Relaxed structures: HfSn3O8

In HfSn3O8, every Hf atom was replaced by Si or Ge. Each began in the structure of HfSn3O8, and the atoms and the lattice relaxed within its symmetry.

SiSn3O8 (C2/m), relaxed in LDA (ABINIT):
{"group": "C2/m", "cell": {"a": 9.02, "b": 6.136, "c": 4.635, "beta": 90.07}, "sites": [["O", "4i", 0.1369, 0, 0.8357], ["O", "4i", 0.1487, 0.5, 0.774], ["O", "8j", 0.0937, 0.2803, 0.321], ["Si", "2d", 0, 0.5, 0.5], ["Sn", "2c", 0, 0, 0.5], ["Sn", "4e", 0.25, 0.25, 0]]}

GeSn3O8 (C2/m), relaxed in LDA (ABINIT):
{"group": "C2/m", "cell": {"a": 9.211, "b": 6.234, "c": 4.663, "beta": 90.22}, "sites": [["Ge", "2d", 0, 0.5, 0.5], ["O", "4i", 0.1439, 0, 0.8242], ["O", "4i", 0.1509, 0.5, 0.7847], ["O", "8j", 0.0951, 0.2676, 0.3152], ["Sn", "2c", 0, 0, 0.5], ["Sn", "4e", 0.25, 0.25, 0]]}

GeSn3O8 (C2/m), held on the lattice of HfSn3O8, relaxed in r2SCAN (VASP):
{"group": "C2/m", "cell": {"a": 9.562, "b": 6.421, "c": 4.781, "beta": 90.16}, "sites": [["Ge", "2d", 0, 0.5, 0.5], ["O", "4i", 0.1479, 0, 0.1811], ["O", "4i", 0.1525, 0.5, 0.2134], ["O", "8j", 0.093, 0.2667, 0.6864], ["Sn", "2c", 0, 0, 0.5], ["Sn", "4e", 0.25, 0.25, 0]]}

GeSn3O8 (C2/m), held on the lattice of HfSn3O8, relaxed in LDA (ABINIT):
{"group": "C2/m", "cell": {"a": 9.47, "b": 6.381, "c": 4.737, "beta": 90.15}, "sites": [["Ge", "2d", 0, 0.5, 0.5], ["O", "4i", 0.1473, 0, 0.1797], ["O", "4i", 0.1528, 0.5, 0.2142], ["O", "8j", 0.0929, 0.2671, 0.686], ["Sn", "2c", 0, 0, 0.5], ["Sn", "4e", 0.25, 0.25, 0]]}
